Relaxed structures: AgScS2

One point defect at a time was put into AgScS2: S vacancy (4-fold site); Sc vacancy. The perfect cell has 28 atoms. Its lattice was held, and the atoms relaxed.

A neutral S vacancy (4-fold site) in AgScS2 (R3m), 28-atom cell, relaxed in PBE (VASP):
{"group": "R3", "cell": {"a": 9.965, "c": 20.632}, "sites": [["Ag", "3a", 0, 0, 0.2419], ["Ag", "9b", 0.0477, 0.2414, 0.8137], ["Ag", "9b", 0.1426, 0.7329, 0.1473], ["S", "3a", 0, 0, 0.737], ["S", "9b", 0.0479, 0.236, 0.4025], ["S", "9b", 0.0493, 0.2386, 0.932], ["S", "9b", 0.1428, 0.7158, 0.2646], ["S", "9b", 0.1448, 0.7164, 0.7371], ["Sc", "3a", 0, 0, 0.0002], ["Sc", "9b", 0.0476, 0.2384, 0.6635], ["Sc", "9b", 0.1352, 0.7158, 0]]}

A neutral Sc vacancy in AgScS2 (R3m), 28-atom cell, spin-polarized, relaxed in PBE (VASP):
{"group": "R3", "cell": {"a": 9.965, "c": 20.632}, "sites": [["Ag", "3a", 0, 0, 0.1344], ["Ag", "9b", 0.087, 0.2149, 0.824], ["Ag", "9b", 0.1266, 0.6855, 0.151], ["S", "3a", 0, 0, 0.2611], ["S", "3a", 0, 0, 0.7394], ["S", "9b", 0.0433, 0.2358, 0.4058], ["S", "9b", 0.0533, 0.241, 0.9374], ["S", "9b", 0.133, 0.7172, 0.7461], ["S", "9b", 0.1473, 0.7151, 0.2687], ["Sc", "9b", 0.0524, 0.2506, 0.6663], ["Sc", "9b", 0.1432, 0.7113, 0.9986]]}
